Magnetic moments of YFeGeO5 (P1)

The starting structure is that of LaBGeO5 (P31), with B replaced by Fe, and La replaced by Y.

Method
VASP relaxed the atoms and the lattice in PBE+U, with PBE PAW potentials (O, Fe_pv, Ge_d, Y_sv), a 520 eV cutoff, Gaussian smearing of 0.05 eV, U = 5.3 eV on Fe d and 4×4×3 k-points along the computed cell's own vectors. r2SCAN was run once at that geometry, with no U, from the same starting spins. The spins are collinear and spin–orbit coupling is left out, so no moment has an orbital part. An atom's moment is the part within a sphere round it, so the atoms' moments needn't add up to the cell's. In a test, such moments on V to Ni lay typically 0.2 to 0.4 μB from measured ordered moments. In a test, a search of spin orders like the one below ended with antiparallel spins for three in four known antiferromagnets, and with parallel ones for seven in eight ferromagnets.

Computing times, on virtual CPUs of a shared Intel Xeon server
Method | k-points | Work | Runs | Total CPU time
PBE+U (VASP) | 4×4×3 | 1 cell of 24 atoms, relaxed | 6 | 5.7 h
r2SCAN (VASP) | 4×4×3 | 1 cell of 24 atoms, fixed geometry | 1 | 2.2 h
A total includes any relaxation, mostly from another method's geometry, and further runs for band edges, spin states, other properties or references, whose cells and meshes can differ.

The PBE+U formation energy is against the pure elements, each relaxed by the same method but with no U on Fe. It includes the fitted corrections of Wang et al. (2021) that the Materials Project uses: −0.687 eV for each O and −2.256 eV for each Fe. In a test on known compounds, such values lay typically 0.05 eV per atom from measured enthalpies, and over 0.18 in one case of ten. It doesn't show whether the crystal is stable against other compounds.

Structure
The crystal is triclinic (P1). Its 24-atom cell in POSCAR format:
YFeGeO5
1.0
7.1262 0.0172 -0.0065
-3.5482 6.1583 0.0309
-0.0064 0.0315 7.036
O Fe Ge Y
15 3 3 3
Direct
0.1463 0.5486 0.6418
0.4055 0.8598 0.3066
0.4546 0.5978 0.9724
0.101 0.1398 0.7413
0.8574 0.9567 0.0721
0.0374 0.901 0.4045
0.3933 0.1939 0.0724
0.8094 0.2023 0.4131
0.801 0.6043 0.7392
0.2355 0.3945 0.3226
0.6074 0.8416 0.6567
0.1549 0.7616 0.9926
0.657 0.516 0.3545
0.4794 0.137 0.6885
0.8603 0.3361 0.0212
0.8926 0.8819 0.6315
0.9857 0.1146 0.2888
0.1198 0.0108 0.9648
0.4683 0.4553 0.1722
0.9879 0.5297 0.8404
0.5445 0.0134 0.5055
0.4231 0.4469 0.6594
0.0268 0.5841 0.3308
0.5508 0.9724 0.9896

Spin moments in μB, in the same order of atoms:
PBE+U: 0.00 0.01 0.00 0.00 0.01 0.28 −0.12 0.14 0.12 0.10 0.10 −0.10 0.01 0.01 0.01 4.16 4.16 −4.12 0.00 0.00 0.02 0.01 0.02 0.00
r2SCAN: 0.00 0.01 0.00 0.00 0.01 0.37 −0.15 0.18 0.16 0.13 0.13 −0.13 0.01 0.02 0.01 3.93 3.92 −3.85 0.00 0.00 0.02 0.01 0.02 0.00

Results
Property | Method and value
Net spin moment of the 24-atom cell | PBE+U gives 5.00 μB, r2SCAN gives 5.00 μB
Formation energy | PBE+U gives −2.490 eV/atom
Volume | PBE+U gives 12.88 Å³ per atom

In PBE+U the state given has antiparallel spins that don't cancel, and a gap at the computed k-points. Its spins started with sizes of 5 μB on Fe. The crystal was first relaxed from a start with parallel spins, and one other pattern of signs was then tried at that geometry. That lay 88 meV per atom of Fe below the first state, so it was relaxed in its turn and is the one given. The first had parallel spins, with a net moment of 15.00 μB for this cell. An order that wasn't tried may lie lower. The relaxation kept the symmetry of the atoms and their starting spins. Any distortions of under 0.02 Å were then averaged out. The crystal started in the space group P31 and ended in P1. That change may belong to this one state at 0 K, and need not be seen in a sample.